Cubic W3Fe3C from first principles

The starting structure is Materials Project mp-20696.

Method
VASP relaxed the atoms and the lattice in PBE, with PBE PAW potentials (C, Fe_pv, W_sv), a 520 eV cutoff, Gaussian smearing of 0.1 eV and 4×4×4 k-points along the computed cell's own vectors. The spins are collinear and spin–orbit coupling is left out, so no moment has an orbital part. An atom's moment is the part within a sphere round it, so the atoms' moments needn't add up to the cell's. In a test, such moments on V to Ni lay typically 0.2 to 0.4 μB from measured ordered moments. In a test, a search of spin orders like the one below ended with antiparallel spins for three in four known antiferromagnets, and with parallel ones for seven in eight ferromagnets.

Computing times, on virtual CPUs of a shared Intel Xeon server
Method | k-points | Work | Runs | Total CPU time
PBE (VASP) | 4×4×4 | 1 cell of 28 atoms, relaxed | 4 | 9 h
A total includes any relaxation, mostly from another method's geometry, and further runs for band edges, spin states, other properties or references, whose cells and meshes can differ.

The PBE formation energy is against the pure elements, each relaxed by the same method, and has no fitted corrections. In a test on known compounds, such values lay typically 0.05 eV per atom from measured enthalpies, and over 0.18 in one case of ten. It doesn't show whether the crystal is stable against other compounds.

Structure
The crystal is cubic (Fd-3m). Its 28-atom cell in fractional coordinates:
a, b, c = 7.815, 7.815, 7.815 Å; α, β, γ = 60°, 60°, 60°
C 0.125 0.625 0.125
C 0.125 0.125 0.125
C 0.625 0.125 0.125
C 0.125 0.125 0.625
Fe 0.8274 0.5178 0.8274
Fe 0.4226 0.4226 0.7322
Fe 0.5178 0.8274 0.8274
Fe 0.8274 0.8274 0.8274
Fe 0.8274 0.8274 0.5178
Fe 0.4226 0.4226 0.4226
Fe 0.625 0.625 0.625
Fe 0.7322 0.4226 0.4226
Fe 0.4226 0.7322 0.4226
Fe 0.625 0.625 0.125
Fe 0.125 0.625 0.625
Fe 0.625 0.125 0.625
W 0.4529 0.0471 0.0471
W 0.4529 0.4529 0.0471
W 0.7971 0.2029 0.2029
W 0.0471 0.0471 0.4529
W 0.2029 0.7971 0.7971
W 0.2029 0.2029 0.7971
W 0.7971 0.7971 0.2029
W 0.4529 0.0471 0.4529
W 0.0471 0.4529 0.4529
W 0.7971 0.2029 0.7971
W 0.2029 0.7971 0.2029
W 0.0471 0.4529 0.0471

Spin moments in μB, in the same order of atoms:
PBE: 0.00 0.00 0.00 0.00 −0.12 −0.12 −0.12 −0.12 −0.12 −0.12 0.83 −0.12 −0.12 0.83 0.83 0.83 −0.01 −0.01 −0.01 −0.01 −0.01 −0.01 −0.01 −0.01 −0.01 −0.01 −0.01 −0.01

Results
Property | Method and value
Net spin moment of the 28-atom cell | PBE gives 2.18 μB
Formation energy | PBE gives −0.033 eV/atom
Volume | PBE gives 12.05 Å³ per atom

In PBE the state given has parallel spins, and no gap or one of under 0.1 eV. Its spins started with sizes of 3 μB on Fe. The crystal was first relaxed from a start with parallel spins, and two other patterns of signs were then tried at that geometry. The first state is the one given. The nearest other had antiparallel spins that don't cancel, with a net moment of 0.88 μB for this cell, and lay within 1 meV per atom of Fe of it, above or below. So small a difference leaves the true order open. The relaxation kept the symmetry of the atoms and their starting spins. Any distortions of under 0.02 Å were then averaged out.

Experiment
The measured lattice constant a is 11.087 Å (quoted by Suetin et al., 2009), while PBE gives 11.052 Å.